Relaxed structures from a DFT study of interstitial Zn in As2Te3 (C2/m)

They can include metastable forms and reference structures, such as a clean host or a free molecule. Learned potentials proposed many of the starting structures, and made any amorphous part.

A periodic cell (As40Te60Zn), relaxed in r2SCAN+rVV10:
101
Lattice="-14.6132 0 -0.0479 -6.4507 10.0542 -9.9761 -6.4507 -10.0542 -9.9761" pbc="T T T"
Te -14.791 0.02 -19.596
As -17.33 0.022 -18.516
Te -12.652 -2.011 -17.058
Te -19.933 -0.002 -17.066
Te -12.656 2.035 -17.004
Te -16.392 -1.998 -16.591
Te -23.753 0.025 -16.643
Te -16.429 2.043 -16.59
As -18.871 2.014 -15.559
As -11.562 -4.014 -15.547
As -18.83 -2.009 -15.549
As -11.579 0.001 -15.545
As -11.541 3.961 -15.358
As -15.044 -4.025 -14.415
As -22.368 -2.018 -14.389
As -15.063 0.019 -14.392
As -22.405 1.997 -14.367
As -15.114 4.033 -14.309
Te -17.479 -4.027 -13.38
Te -17.509 0.016 -13.382
Te -10.206 -6.028 -13.333
Te -10.208 -2.014 -13.335
Te -10.239 1.974 -13.292
Te -17.563 4.022 -13.303
Te -10.261 6.035 -13.277
Te -13.949 -6.054 -12.922
Te -21.269 -4.024 -12.907
Te -13.959 -1.996 -12.913
Te -21.312 0.018 -12.884
Te -21.338 4.018 -12.878
Te -14.018 2.013 -12.826
Te -14.063 6.029 -12.751
As -16.535 -6.031 -11.424
As -9.31 -4.021 -11.362
As -16.55 -2.03 -11.423
As -9.306 -0.036 -11.351
As -16.636 2.015 -11.4
As -16.644 6.024 -11.368
As -9.3 -8.01 -11.345
As -9.315 4.001 -11.348
As -9.315 8.065 -11.347
Te -19.18 -6.226 -10.642
Te -19.196 -1.829 -10.63
Te -11.845 -8.041 -10.296
Te -11.832 -4.021 -10.331
Te -11.849 -0.003 -10.297
Te -19.17 2.016 -10.311
Te -11.852 4.012 -10.263
Te -19.21 6.028 -10.285
Te -11.854 8.05 -10.264
Te -15.549 -4.025 -9.766
Te -15.66 -8.044 -9.655
Te -15.66 -0.009 -9.653
Te -15.663 4.021 -9.653
Te -15.663 8.039 -9.653
Te -8.352 -6.008 -9.608
Te -8.356 -2.018 -9.613
Te -8.337 1.997 -9.629
Te -8.346 6.036 -9.641
As -19.782 -4.029 -9.23
As -18.199 -8.073 -8.577
As -10.904 -6.023 -8.557
As -10.903 -2.011 -8.556
As -18.193 0.031 -8.564
As -18.214 4.04 -8.587
As -10.881 6.037 -8.552
As -18.213 8.031 -8.586
As -10.876 1.997 -8.545
Zn -17.615 -4.024 -8.181
Te -13.531 -6.041 -7.129
Te -13.529 -1.998 -7.129
Te -13.477 2.017 -7.091
Te -6.202 4.034 -7.086
Te -13.471 6.034 -7.084
Te -6.199 -0.009 -7.025
Te -17.299 1.992 -6.664
Te -17.307 -6.072 -6.56
Te -10.046 -4.022 -6.579
Te -17.3 -1.969 -6.563
Te -9.97 -0.031 -6.614
Te -9.937 4.012 -6.616
Te -17.277 6.035 -6.643
Te -6.439 -4.005 -6.523
As -12.507 -4.017 -5.615
As -12.41 0.004 -5.58
As -5.126 2.03 -5.568
As -12.376 4.024 -5.574
As -5.082 -1.931 -5.377
As -15.991 -4.023 -4.407
As -15.95 0.016 -4.392
As -8.601 1.978 -4.426
As -15.918 4.023 -4.412
As -8.671 -2.039 -4.34
Te -11.049 1.988 -3.417
Te -11.116 -2.019 -3.328
Te -3.782 0.042 -3.312
Te -14.886 -2.009 -2.901
Te -7.567 -0.02 -2.855
Te -14.855 1.994 -2.906
As -10.182 -0.024 -1.43
Te -12.717 -0.013 -0.339

A periodic cell (As40Te60Zn, charge +1, atomic moments summing to 0.6 μB), relaxed in r2SCAN+rVV10:
101
Lattice="-14.6132 0 -0.0479 -6.4507 10.0542 -9.9761 -6.4507 -10.0542 -9.9761" pbc="T T T"
Te -14.809 0.016 -19.585
As -17.359 0.016 -18.522
Te -12.663 -2.021 -17.068
Te -19.956 -0.011 -17.063
Te -12.637 2.009 -16.982
Te -16.419 -2.006 -16.588
Te -23.747 -0.004 -16.643
Te -16.448 2.031 -16.59
As -11.58 -4.017 -15.558
As -18.891 2.003 -15.557
As -18.857 -2.015 -15.548
As -11.575 -0.029 -15.54
As -11.493 3.924 -15.357
As -15.097 -4.028 -14.431
As -15.108 0.021 -14.406
As -15.132 4.017 -14.352
As -22.357 -2.028 -14.344
As -22.384 1.988 -14.333
Te -17.515 -4.028 -13.373
Te -17.546 0.014 -13.372
Te -10.198 -6.018 -13.308
Te -10.201 -2.028 -13.308
Te -10.25 1.974 -13.31
Te -17.571 4.019 -13.321
Te -10.25 6.033 -13.28
Te -14.014 -6.062 -12.91
Te -21.262 -4.024 -12.852
Te -14.023 -1.992 -12.908
Te -14.035 2.013 -12.853
Te -21.321 -0.001 -12.833
Te -21.332 4.002 -12.838
Te -14.045 6.025 -12.835
As -16.558 -6.039 -11.428
As -9.317 -4.023 -11.351
As -16.568 -2.022 -11.431
As -16.636 2.021 -11.408
As -16.642 6.024 -11.399
As -9.309 -7.994 -11.317
As -9.317 -0.052 -11.323
As -9.33 4.007 -11.339
As -9.33 8.057 -11.335
Te -19.245 -6.208 -10.57
Te -19.251 -1.847 -10.562
Te -11.865 -8.041 -10.29
Te -11.831 -4.025 -10.329
Te -11.87 -0.01 -10.292
Te -19.168 2.009 -10.301
Te -11.87 4.014 -10.271
Te -19.188 6.029 -10.32
Te -11.872 8.045 -10.271
Te -15.461 -4.027 -9.825
Te -15.658 -8.053 -9.668
Te -15.66 -0.002 -9.664
Te -15.668 4.024 -9.664
Te -15.669 8.036 -9.663
Te -8.364 -6.021 -9.592
Te -8.367 -2.013 -9.592
Te -8.359 2 -9.618
Te -8.366 6.033 -9.637
As -19.48 -4.027 -9.082
As -18.182 -8.116 -8.561
As -10.907 1.997 -8.552
As -18.204 4.05 -8.586
As -18.204 8.02 -8.585
As -10.927 -6.027 -8.547
As -10.927 -2.013 -8.545
As -18.177 0.072 -8.548
As -10.914 6.035 -8.547
Zn -17.317 -4.024 -8.058
Te -13.536 -6.042 -7.125
Te -13.536 -2.006 -7.122
Te -13.504 2.016 -7.091
Te -6.208 4.041 -7.096
Te -13.496 6.03 -7.089
Te -6.182 0.009 -7.002
Te -6.374 -4.017 -6.664
Te -17.292 2.018 -6.667
Te -10.05 -4.024 -6.591
Te -9.994 -0.024 -6.617
Te -9.964 4.013 -6.616
Te -17.289 6.033 -6.645
Te -17.237 -6.123 -6.52
Te -17.231 -1.924 -6.522
As -12.505 -4.021 -5.602
As -12.435 0.007 -5.58
As -5.121 2.053 -5.564
As -12.404 4.02 -5.576
As -5.035 -1.904 -5.38
As -15.963 -4.026 -4.37
As -8.683 -2.025 -4.381
As -15.93 0.021 -4.357
As -8.649 1.977 -4.436
As -15.904 4.032 -4.366
Te -11.088 1.984 -3.406
Te -11.121 -2.02 -3.348
Te -3.797 0.037 -3.335
Te -14.882 -1.998 -2.863
Te -7.583 -0.017 -2.88
Te -14.864 2.006 -2.854
As -10.182 -0.028 -1.438
Te -12.717 -0.007 -0.331

A periodic cell (As40Te60Zn, charge +2), relaxed in r2SCAN+rVV10:
101
Lattice="-14.6132 0 -0.0479 -6.4507 10.0542 -9.9761 -6.4507 -10.0542 -9.9761" pbc="T T T"
Te -14.801 0.011 -19.599
As -17.366 0.029 -18.555
Te -12.634 -2.014 -17.077
Te -19.942 0.002 -17.091
Te -12.579 1.996 -16.986
Te -23.714 -0.029 -16.669
Te -16.419 -2.004 -16.611
Te -16.448 2.024 -16.62
As -11.555 -4.003 -15.575
As -18.853 -2 -15.576
As -18.881 2.014 -15.584
As -11.529 -0.039 -15.546
As -11.42 3.916 -15.421
As -15.149 -4.027 -14.461
As -15.135 0.028 -14.417
As -15.104 4.007 -14.387
As -22.338 -2.038 -14.324
As -22.336 1.975 -14.31
Te -17.537 -4.025 -13.374
Te -17.557 0.023 -13.37
Te -17.539 4.029 -13.356
Te -10.179 -6.013 -13.298
Te -10.18 -2.023 -13.3
Te -10.227 2 -13.343
Te -10.189 6.034 -13.3
Te -14.073 -6.069 -12.913
Te -14.079 -1.989 -12.904
Te -14.027 2.015 -12.877
Te -14.001 6.024 -12.908
Te -21.255 -4.026 -12.835
Te -21.301 -0.024 -12.8
Te -21.297 3.993 -12.812
As -16.551 -6.052 -11.448
As -9.302 -4.029 -11.355
As -16.569 -2.014 -11.448
As -16.616 2.031 -11.433
As -16.615 6.021 -11.437
As -9.291 -7.981 -11.297
As -9.296 -0.063 -11.311
As -9.311 4.016 -11.339
As -9.314 8.033 -11.337
Te -19.286 -6.16 -10.468
Te -19.307 -1.904 -10.458
Te -19.153 6.037 -10.367
Te -11.869 -8.038 -10.305
Te -11.815 -4.018 -10.346
Te -11.862 -0.003 -10.302
Te -19.15 2.015 -10.318
Te -11.861 4.028 -10.296
Te -11.864 8.042 -10.297
Te -15.359 -4.028 -9.9
Te -15.633 -8.062 -9.708
Te -15.641 0.016 -9.708
Te -15.649 4.032 -9.694
Te -15.649 8.038 -9.698
Te -8.355 -6.034 -9.597
Te -8.352 -2.011 -9.608
Te -8.349 2.007 -9.625
Te -8.357 6.036 -9.646
As -19.067 -4.031 -8.968
As -18.147 -8.145 -8.57
As -10.936 -6.011 -8.566
As -10.92 -2.008 -8.561
As -18.152 0.127 -8.564
As -10.912 2.008 -8.58
As -18.18 4.077 -8.611
As -10.924 6.045 -8.564
As -18.178 8.023 -8.61
Zn -16.91 -4.013 -7.88
Te -13.501 -6.024 -7.139
Te -13.496 -1.995 -7.142
Te -13.492 2.022 -7.112
Te -6.186 4.055 -7.1
Te -13.48 6.041 -7.115
Te -6.232 -4.011 -6.971
Te -6.126 0.042 -6.993
Te -10.014 -4.024 -6.651
Te -9.985 -0.015 -6.651
Te -17.262 2.047 -6.696
Te -17.272 6.034 -6.672
Te -9.967 4.019 -6.637
Te -17.147 -6.185 -6.526
Te -17.141 -1.847 -6.517
As -12.45 -4.007 -5.621
As -12.418 0.021 -5.606
As -5.077 2.088 -5.568
As -12.399 4.03 -5.599
As -4.955 -1.847 -5.406
As -8.681 1.964 -4.452
As -8.655 -2.022 -4.42
As -15.892 -4.025 -4.332
As -15.885 0.018 -4.337
As -15.891 4.032 -4.349
Te -11.088 -2.02 -3.385
Te -3.782 0.017 -3.381
Te -11.104 1.985 -3.41
Te -7.58 -0.028 -2.914
Te -14.844 -1.989 -2.835
Te -14.853 2.023 -2.824
As -10.162 -0.038 -1.462
Te -12.697 0.002 -0.343

A periodic cell (As40Te60Zn), relaxed in r2SCAN+rVV10:
101
Lattice="-14.6132 0 -0.0479 -6.4507 10.0542 -9.9761 -6.4507 -10.0542 -9.9761" pbc="T T T"
Te -14.832 -0.016 -19.588
As -17.391 -0.016 -18.523
Te -19.978 0.001 -17.082
Te -12.611 2 -17.059
Te -12.624 -2.007 -17.037
Te -16.469 -2.007 -16.615
Te -23.691 0.006 -16.59
Te -16.444 1.988 -16.607
As -18.907 -2.009 -15.572
As -11.533 4.034 -15.584
As -11.535 -4.023 -15.537
As -11.528 0.01 -15.537
As -18.87 2.002 -15.547
As -15.074 -4.027 -14.364
As -22.386 -2.012 -14.393
As -15.077 0.001 -14.363
As -22.401 1.994 -14.375
As -15.118 4.007 -14.389
Te -17.564 4.002 -13.372
Te -10.237 -6.035 -13.31
Te -17.527 -4.007 -13.34
Te -10.211 -2.011 -13.287
Te -17.528 -0.012 -13.342
Te -10.236 2.015 -13.315
Te -10.247 5.998 -13.31
Te -14.003 -6.038 -12.874
Te -21.307 -4.028 -12.873
Te -13.972 -2.012 -12.885
Te -21.306 -0.002 -12.869
Te -14.001 2.007 -12.867
Te -14.088 6.061 -12.939
Te -21.31 4.009 -12.827
As -16.613 -6.017 -11.391
As -9.317 -4.003 -11.373
As -16.588 -2.017 -11.411
As -9.315 -0.034 -11.361
As -16.618 1.993 -11.393
As -16.686 6.04 -11.419
As -9.288 -7.971 -11.274
As -9.288 3.946 -11.281
As -9.343 8.048 -11.332
Te -11.876 -8.021 -10.293
Te -19.147 -6.035 -10.318
Te -11.846 -4.001 -10.278
Te -19.1 -2.014 -10.302
Te -11.846 -0.028 -10.271
Te -19.147 2.011 -10.318
Te -11.874 3.996 -10.291
Te -19.182 6.016 -10.255
Te -11.914 8.045 -10.295
Te -15.661 -8.05 -9.693
Te -15.588 -4.04 -9.716
Te -8.303 -2.013 -9.656
Te -15.592 0.025 -9.712
Te -15.656 4.036 -9.694
Te -15.679 8.046 -9.71
Te -8.358 -6.054 -9.621
Te -8.36 2.036 -9.62
Te -8.383 6.054 -9.616
As -18.188 -8.011 -8.603
As -18.183 3.993 -8.598
As -10.94 6.054 -8.556
As -18.185 8.044 -8.56
As -10.937 -6.052 -8.549
As -18.084 -3.947 -8.518
As -10.872 -2.018 -8.514
As -18.082 -0.069 -8.528
As -10.936 2.032 -8.545
Te -6.223 -4.144 -7.318
Te -6.228 0.125 -7.333
Te -13.475 -6.028 -7.081
Te -13.383 -2.014 -7.091
Te -13.482 2.009 -7.082
Te -6.166 4.039 -7.086
Te -13.53 6.039 -7.109
Te -17.014 -2.009 -6.788
Te -17.238 -6.022 -6.63
Te -9.918 -4.033 -6.603
Te -9.924 0.008 -6.6
Te -17.253 1.997 -6.623
Te -9.996 4.048 -6.63
Te -17.249 6.028 -6.614
As -6.464 -2.01 -5.777
As -5.101 1.999 -5.619
As -12.427 4.036 -5.58
As -12.347 -4.018 -5.536
As -12.353 -0.003 -5.532
Zn -4.232 -2.008 -4.941
As -8.911 -2.012 -4.463
As -8.675 2.014 -4.423
As -15.952 4.03 -4.398
As -15.927 -4.055 -4.341
As -15.929 0.037 -4.339
Te -11.118 2.029 -3.401
Te -11.352 -2.01 -3.258
Te -3.802 0.041 -3.331
Te -7.643 -0.03 -2.959
Te -14.929 -2.007 -2.813
Te -14.861 2.024 -2.849
As -10.243 -0.01 -1.449
Te -12.734 0.014 -0.28

A periodic cell (As40Te60Zn), relaxed in r2SCAN+rVV10:
101
Lattice="-14.6132 0 -0.0479 -6.4507 10.0542 -9.9761 -6.4507 -10.0542 -9.9761" pbc="T T T"
Te -14.787 0.003 -19.597
As -17.351 0.021 -18.525
Te -12.586 -2.013 -17.05
Te -19.908 -0.004 -17.079
Te -12.645 2.021 -17.119
Te -23.741 -0.008 -16.671
Te -16.336 -1.99 -16.609
Te -16.401 2.01 -16.62
As -18.772 -1.969 -15.558
As -11.58 0.004 -15.619
As -18.834 2.04 -15.584
As -11.599 4.028 -15.626
As -11.353 -4.132 -15.315
As -15.076 -4.037 -14.385
As -15.077 -0.011 -14.408
As -22.355 2.009 -14.382
As -15.084 4.012 -14.399
As -22.305 -2.012 -14.326
Zn -22.286 -6.046 -13.903
Te -10.288 -6.027 -13.421
Te -17.518 -4.012 -13.363
Te -17.505 -0.011 -13.381
Te -17.526 4.019 -13.399
Te -10.153 -1.979 -13.293
Te -10.175 2.025 -13.297
Te -10.185 6.017 -13.296
Te -13.991 -2.014 -12.872
Te -21.272 0.043 -12.866
Te -14.023 2.011 -12.863
Te -21.273 4.016 -12.891
Te -14.02 6.012 -12.866
Te -14.037 -6.038 -12.842
Te -21.229 -3.912 -12.769
As -16.589 1.991 -11.458
As -16.591 6.03 -11.455
As -16.599 -6.037 -11.445
As -16.537 -1.998 -11.417
As -9.274 0.044 -11.359
As -9.285 4.008 -11.392
As -9.28 7.974 -11.359
As -9.229 -8.155 -11.329
As -9.223 -3.922 -11.319
Te -19.16 -6.034 -10.353
Te -19.136 -2.013 -10.363
Te -19.177 2.003 -10.385
Te -19.17 6.039 -10.387
Te -11.824 -8.067 -10.302
Te -11.823 -3.977 -10.286
Te -11.807 0.036 -10.274
Te -11.798 4.016 -10.278
Te -11.814 8.009 -10.286
Te -15.678 4.011 -9.784
Te -15.625 -8.033 -9.692
Te -15.621 -4.032 -9.692
Te -15.621 0.01 -9.71
Te -15.617 8.025 -9.707
Te -8.323 -6.032 -9.646
Te -8.323 -2.013 -9.623
Te -8.268 2.019 -9.637
Te -8.281 6.024 -9.636
As -18.274 -0.089 -8.704
As -18.281 4.026 -8.736
As -18.258 8.145 -8.69
As -18.165 -8 -8.616
As -10.866 -6.019 -8.615
As -18.155 -4.038 -8.607
As -10.81 6.045 -8.56
As -10.891 -2.003 -8.541
As -10.794 2.017 -8.549
Te -6.19 -4.03 -7.153
Te -13.484 -6.025 -7.106
Te -13.442 -1.989 -7.094
Te -6.144 0.009 -7.078
Te -13.362 2.012 -7.056
Te -13.369 6.036 -7.073
Te -6.081 4.029 -6.891
Te -17.298 -6.037 -6.684
Te -17.291 -2.01 -6.699
Te -17.214 1.95 -6.723
Te -17.215 6.087 -6.721
Te -9.94 -4.028 -6.637
Te -9.872 -0.012 -6.617
Te -9.836 4.028 -6.62
As -15.591 4.013 -6.322
As -5.13 -2 -5.651
As -12.377 -4.03 -5.605
As -12.302 -0.025 -5.551
As -12.222 4.036 -5.521
As -4.87 2.147 -5.307
As -15.913 -4.042 -4.41
As -8.628 -2.023 -4.429
As -8.622 2.004 -4.411
As -15.845 -0.023 -4.35
Te -11.06 -2.012 -3.393
Te -11.064 1.998 -3.383
Te -3.704 -0.03 -3.332
Te -14.825 -2.073 -2.893
Te -7.538 -0.015 -2.898
Te -14.772 1.878 -2.798
As -10.094 -0.028 -1.437
Te -12.688 -0.004 -0.385

A periodic cell (As20Te30Zn), relaxed in r2SCAN+rVV10:
51
Lattice="-0.8559 0 9.9521 7.3066 -10.0542 0.0239 7.3066 10.0542 0.0239" pbc="T T T"
Te 8.854 -6.028 0.158
Te 5.404 -2.086 0.427
Te 12.711 0.066 0.438
Te 5.371 -6.037 0.473
Te 5.499 1.885 0.514
Te 5.49 6.136 0.505
As 2.834 -2.057 1.372
As 10.145 0.051 1.408
As 10.159 4.028 1.398
As 2.926 1.987 1.533
As 10.239 -4.027 1.574
Te 7.326 4.015 2.587
Te 7.449 -0.032 2.694
Te 7.426 8.068 2.669
Te 7.527 -8.084 2.855
Te 7.538 -3.985 2.881
Te 3.516 -4.041 3.393
Te 11.022 -1.917 3.428
Te 3.678 -0.111 3.384
Te 10.847 2.037 3.414
Te 3.712 4.003 3.456
As 8.339 2.044 4.123
As 8.313 5.996 4.117
As 8.535 -6.042 4.317
As 8.553 -1.933 4.298
As 1.206 -0.088 4.253
As 5.407 6.145 5.724
As 5.464 -6.041 5.794
As 12.714 -0.006 5.845
As 5.476 1.874 5.753
As 5.464 -2.02 5.855
Te 10.166 -3.822 6.417
Te 2.92 1.778 6.37
Te 10.264 4.023 6.544
Te 2.965 -2.064 6.597
Te 10.229 0.042 6.637
Te 6.311 4.02 7.152
Te 6.423 -8.048 7.292
Te 6.438 -4.05 7.315
Te 6.411 8.063 7.314
Te 6.454 -0.045 7.369
As 2.243 3.992 7.795
As 3.653 -4.067 8.522
As 10.96 2.046 8.537
As 10.972 -1.925 8.697
As 3.682 -0.101 8.663
Zn 4.367 4.01 8.971
Te 8.415 2.044 9.547
Te 8.406 5.983 9.525
Te 1.124 0.018 9.601
Te 8.424 -2.043 9.657

A periodic cell (As40Te60Zn), relaxed in r2SCAN+rVV10:
101
Lattice="-14.6132 0 -0.0479 -6.4507 10.0542 -9.9761 -6.4507 -10.0542 -9.9761" pbc="T T T"
Te -14.828 0.01 -19.647
As -17.379 0.022 -18.517
Te -12.694 -2.027 -17.171
Te -12.649 1.997 -17.154
Te -19.931 -0.003 -17.061
Te -23.757 -0.06 -16.714
Te -16.422 2.016 -16.641
Te -16.413 -1.964 -16.526
As -11.609 -0.036 -15.678
As -11.535 4.016 -15.655
As -11.644 -4.016 -15.616
As -18.848 2.028 -15.59
As -18.827 -1.957 -15.474
As -22.267 1.918 -14.464
As -15.106 -4.032 -14.362
As -22.428 -2.054 -14.381
As -15.083 -0.011 -14.351
As -15.014 3.991 -14.329
Te -10.177 1.817 -13.621
Te -10.223 6.189 -13.598
Te -17.477 4.009 -13.373
Te -10.285 -6.035 -13.338
Te -17.539 -4.02 -13.328
Te -10.253 -2.017 -13.324
Te -17.522 0.03 -13.332
Te -21.33 4.012 -12.966
Te -14.028 -6.06 -12.857
Te -21.363 -4.057 -12.873
Te -21.291 -0.049 -12.886
Te -14.012 -2.01 -12.848
Te -13.985 1.991 -12.815
Te -13.976 6.003 -12.818
As -10.795 3.988 -12.159
As -9.383 -8.061 -11.413
As -16.604 -6.064 -11.413
As -9.373 -4.051 -11.412
As -16.618 -2.009 -11.403
As -16.618 2.008 -11.394
As -16.62 6.009 -11.404
As -9.307 -0.047 -11.299
As -9.316 8.052 -11.298
Zn -8.629 4.012 -11.072
Te -19.167 -6.049 -10.358
Te -19.172 -2.01 -10.37
Te -19.183 2.002 -10.389
Te -19.187 6.017 -10.409
Te -11.903 -8.066 -10.287
Te -11.898 -4.021 -10.301
Te -11.852 0.032 -10.256
Te -11.861 7.991 -10.247
Te -12.213 4.027 -9.81
Te -15.652 -8.072 -9.693
Te -8.376 -6.048 -9.682
Te -15.657 -4.027 -9.696
Te -8.382 -2.045 -9.658
Te -15.667 0.005 -9.658
Te -15.667 8.008 -9.659
Te -15.729 4.005 -9.603
Te -8.344 1.922 -9.531
Te -8.346 6.109 -9.541
As -18.2 -8.055 -8.644
As -10.906 -6.028 -8.588
As -18.205 -4.029 -8.644
As -18.228 0.028 -8.639
As -18.264 4.032 -8.635
As -18.232 8.024 -8.643
As -10.927 -2.034 -8.543
As -10.898 2.011 -8.457
As -10.894 6.042 -8.453
Te -6.203 -4.032 -7.177
Te -6.242 0.013 -7.193
Te -13.499 -6.039 -7.128
Te -13.504 -2.021 -7.101
Te -6.291 4.024 -7.122
Te -13.503 1.974 -6.985
Te -13.487 6.06 -6.97
Te -17.27 -6.054 -6.758
Te -9.981 -4.046 -6.669
Te -17.315 -1.99 -6.711
Te -17.363 2.014 -6.672
Te -17.359 6.011 -6.681
Te -9.992 -0.064 -6.549
Te -9.962 4.007 -6.537
As -5.172 -1.988 -5.69
As -12.409 -4.042 -5.624
As -5.201 2.006 -5.639
As -12.426 -0.045 -5.526
As -12.408 4.02 -5.504
As -15.881 -3.963 -4.516
As -8.618 -2.055 -4.373
As -16.025 0.01 -4.43
As -8.656 1.965 -4.385
As -16.005 4.005 -4.424
Te -11.054 -2.075 -3.347
Te -3.834 -0.013 -3.347
Te -11.086 1.971 -3.347
Te -14.876 -1.997 -2.946
Te -7.556 -0.048 -2.868
Te -14.93 2.004 -2.913
As -10.164 -0.054 -1.432
Te -12.722 -0.029 -0.406

A periodic cell (As20Te30Zn, charge +1, atomic moments summing to 0.6 μB), relaxed in r2SCAN+rVV10:
51
Lattice="-0.8559 0 9.9521 7.3066 -10.0542 0.0239 7.3066 10.0542 0.0239" pbc="T T T"
Te 5.413 -5.996 0.333
Te 5.415 -2.045 0.347
Te 5.374 6.031 0.335
Te 12.678 0.021 0.399
Te 5.372 1.99 0.387
As 10.084 -4.027 1.159
As 2.926 -2.048 1.371
As 10.142 0.089 1.393
As 2.831 1.916 1.366
As 10.231 4.062 1.386
Te 7.434 -4.019 2.649
Te 7.442 -8.031 2.725
Te 7.446 -0.011 2.734
Te 7.511 4.131 2.867
Te 7.51 7.919 2.857
Te 3.808 -4.022 3.359
Te 10.954 -1.903 3.433
Te 3.587 0.004 3.39
Te 10.904 2.002 3.418
Te 3.645 3.911 3.402
Zn 5.265 6.031 3.448
As 8.432 -5.968 4.172
As 8.435 -2.072 4.176
As 1.099 0.021 4.208
As 8.418 1.987 4.242
As 8.716 6.029 4.395
As 5.248 -5.983 5.693
As 5.248 -2.061 5.706
As 12.513 0.06 5.71
As 5.231 1.948 5.715
As 5.336 6.031 6.008
Te 10.109 -4.029 6.573
Te 2.769 -1.987 6.566
Te 2.768 1.972 6.632
Te 10.077 4.006 6.579
Te 10.06 0.029 6.655
Te 6.236 -8.006 7.154
Te 6.26 -4.027 7.207
Te 6.244 -0.049 7.18
Te 6.299 3.861 7.273
Te 6.284 8.213 7.253
As 3.556 -4.017 8.493
As 10.888 -1.914 8.548
As 3.583 3.921 8.527
As 3.631 0.005 8.57
As 10.935 2.003 8.586
Te 8.345 -6.079 9.569
Te 8.349 -1.98 9.574
Te 1.069 -0.029 9.598
Te 8.375 2.038 9.634
Te 8.364 6.032 9.618

A periodic cell (As20Te30Zn, charge +2), relaxed in HSE06:
51
Lattice="-0.8559 0 9.9521 7.3066 -10.0542 0.0239 7.3066 10.0542 0.0239" pbc="T T T"
Te 5.383 -6.031 0.38
Te 5.367 -2.091 0.401
Te 12.68 0.067 0.406
Te 5.54 1.763 0.58
Te 5.54 6.255 0.561
As 2.817 -2.111 1.375
As 10.134 0.1 1.392
As 10.297 -3.917 1.531
As 2.969 1.879 1.484
As 10.21 4.027 1.515
Te 7.505 -8.032 2.7
Te 7.523 -4.031 2.724
Te 7.477 -0.016 2.724
Te 7.458 4.009 2.671
Te 7.445 8.046 2.692
Te 3.58 -4.024 3.412
Te 3.567 -0.004 3.418
Te 10.916 2.015 3.426
Te 3.676 4.003 3.368
Te 10.918 -2.032 3.451
As 8.511 -6.041 4.2
As 8.431 -2.017 4.221
As 1.076 -0.003 4.171
As 8.431 2.012 4.182
As 8.394 6.027 4.17
As 5.225 1.928 5.71
As 5.175 6.085 5.67
As 12.719 0.024 5.849
As 5.455 -6.035 5.868
As 5.465 -2.041 5.854
Te 9.953 -3.935 6.523
Te 2.684 1.889 6.492
Te 2.973 -1.998 6.563
Te 10.235 -0.017 6.598
Te 10.258 4.021 6.606
Te 6.302 4.015 7.006
Te 6.308 7.974 7.199
Te 6.346 0.049 7.261
Te 6.362 -8.048 7.376
Te 6.377 -4.041 7.402
As 2.805 4.004 8.011
As 3.607 -4.083 8.563
As 10.912 2.072 8.579
As 10.963 -1.852 8.684
As 3.668 -0.173 8.665
Zn 4.928 4.004 9.252
Te 8.121 -6.045 9.634
Te 1.149 -0.06 9.635
Te 8.415 2.05 9.645
Te 8.412 5.983 9.633
Te 8.456 -1.972 9.683

A periodic cell (As20Te30Zn, charge +1, net moment 1 μB), relaxed in HSE06:
51
Lattice="-0.8559 0 9.9521 7.3066 -10.0542 0.0239 7.3066 10.0542 0.0239" pbc="T T T"
Te 5.599 6.012 0.166
Te 5.384 -6.017 0.369
Te 5.393 -2.069 0.371
Te 12.72 0.011 0.386
Te 5.42 1.956 0.36
As 8.888 -4.052 0.977
As 2.883 -2.086 1.38
As 10.182 4.055 1.408
As 10.262 0.123 1.495
As 2.959 1.842 1.465
Zn 11.086 -4.048 2.027
Te 7.455 4.001 2.662
Te 7.455 8.021 2.654
Te 7.554 -8.05 2.862
Te 7.558 -0.04 2.881
Te 3.563 -4.044 3.404
Te 7.481 -4.045 3.389
Te 3.62 -0.069 3.357
Te 10.93 2.039 3.38
Te 11.165 -1.896 3.526
Te 3.852 3.858 3.506
As 8.375 6.014 4.149
As 1.141 -0.085 4.186
As 8.455 2.053 4.22
As 8.727 -6.228 4.468
As 8.745 -1.858 4.485
As 12.566 0.004 5.773
As 5.271 1.963 5.754
As 5.296 6.012 5.754
As 5.399 -6.032 5.858
As 5.405 -2.059 5.861
Te 10.158 -4.045 6.626
Te 2.916 -2.042 6.58
Te 10.097 0.043 6.609
Te 2.804 1.923 6.594
Te 10.217 4.01 6.607
Te 6.267 3.958 7.213
Te 6.258 8.067 7.213
Te 6.313 -8.099 7.292
Te 6.323 0.007 7.294
Te 6.374 -4.047 7.37
As 3.61 -4.042 8.555
As 10.936 -2.041 8.575
As 3.631 -0.09 8.606
As 10.931 2.059 8.64
As 3.636 4 8.551
Te 8.295 -6.201 9.432
Te 8.288 -1.898 9.441
Te 1.128 -0.034 9.633
Te 8.417 6.012 9.575
Te 8.426 1.998 9.664

A periodic cell (As20Te30Zn), relaxed in HSE06:
51
Lattice="-0.8559 0 9.9521 7.3066 -10.0542 0.0239 7.3066 10.0542 0.0239" pbc="T T T"
Te 5.529 6.014 0.245
Te 5.403 -6.01 0.371
Te 5.414 -2.079 0.37
Te 12.733 -0.008 0.413
Te 5.435 1.977 0.384
As 8.601 -4.05 0.871
As 2.911 -2.068 1.378
As 10.207 4.034 1.404
As 10.254 0.061 1.488
As 2.957 1.902 1.462
Zn 10.809 -4.048 1.932
Te 7.45 4.002 2.65
Te 7.454 8.022 2.645
Te 7.538 -8.04 2.826
Te 7.531 -0.05 2.83
Te 3.562 -4.046 3.424
Te 3.619 -0.045 3.355
Te 10.92 2.012 3.378
Te 11.071 -1.939 3.517
Te 3.769 3.903 3.499
Te 7.353 -4.049 3.605
As 8.374 6.013 4.139
As 1.137 -0.065 4.157
As 8.44 2.03 4.182
As 8.662 -6.221 4.498
As 8.661 -1.874 4.498
As 5.369 6.012 5.749
As 12.613 -0.004 5.783
As 5.316 1.973 5.764
As 5.422 -6.054 5.883
As 5.429 -2.036 5.886
Te 10.224 -4.043 6.612
Te 2.939 -2.021 6.578
Te 10.153 0.04 6.636
Te 2.858 1.928 6.621
Te 10.239 3.991 6.604
Te 6.367 3.968 7.186
Te 6.363 8.056 7.183
Te 6.355 -8.124 7.308
Te 6.364 0.034 7.312
Te 6.371 -4.047 7.387
As 3.61 -4.045 8.565
As 10.992 -2.053 8.584
As 3.644 -0.051 8.607
As 10.938 2.017 8.633
As 3.688 4.021 8.56
Te 8.391 -6.183 9.379
Te 8.388 -1.913 9.381
Te 1.142 -0.027 9.63
Te 8.408 6.012 9.596
Te 8.435 1.993 9.655
